Crystal record: Rb2HfI5Cl (I4mm)

Rb2HfI5Cl was modelled from Cs2ZrCl6 (Fm-3m) by replacing Cs by Rb, then replacing Zr by Mo, then replacing Mo by Hf, then replacing 83.3% of the Cl by I in an ordered pattern.

PBE: plane-wave DFT (VASP), gave the structure
SevenNet-0: machine-learned potential, relaxed for itself
r2SCAN+D3(BJ)-ATM: meta-GGA DFT (our DFT code), at the PBE geometry

Computing times, on virtual CPUs of a shared Intel Xeon (Granite Rapids) server
Method | k-points | One run
PBE (VASP) | 5×5×5 | not given
r2SCAN+D3(BJ)-ATM (our DFT code) | 5×5×5 | 5.1 min on 1 CPU
SevenNet-0 | n/a | under 1 s on 1 CPU
One run is the wall time to compute the 9-atom cell from scratch, at fixed geometry with those k-points, plus any analysis of its bands, orbitals and charges, which differs between methods.

A machine-learned potential finds that this structure, once disturbed, distorts and gains at least 9 meV per atom. Spin-orbit coupling is left out of the properties listed below, though the crystal holds I. The formation energy's elemental references include the I2 molecule.

The crystal is tetragonal (I4mm). Its primitive cell in fractional coordinates:
a, b, c = 8.196, 8.196, 8.392 Å; α, β, γ = 59.21°, 59.21°, 61.58°
I 0.2389 0.7551 0.7611
I 0.2452 0.2452 0.7548
I 0.7551 0.2389 0.2449
I 0.2389 0.7551 0.2449
I 0.7551 0.2389 0.7611
Cl 0.7793 0.7793 0.2207
Hf 0.9922 0.9922 0.0078
Rb 0.7477 0.7477 0.7523
Rb 0.2477 0.2477 0.2523

Hf has 1 Cl at 2.41 and 5 I at 2.86 to 2.87 Å.

Method | Band gap (eV) | Formation energy (eV/atom) | Volume per atom (Å³)
PBE | 2.10 | −1.450 | 44.24
SevenNet-0 | n/a | −1.489 | 44.20
r2SCAN+D3(BJ)-ATM | 2.46 | n/a | n/a

In PBE the gap is nearly direct; the valence edge is mainly I p; the conduction edge is mainly Hf d.

At 0 K, SevenNet-0 finds a vibration that is very soft or unstable.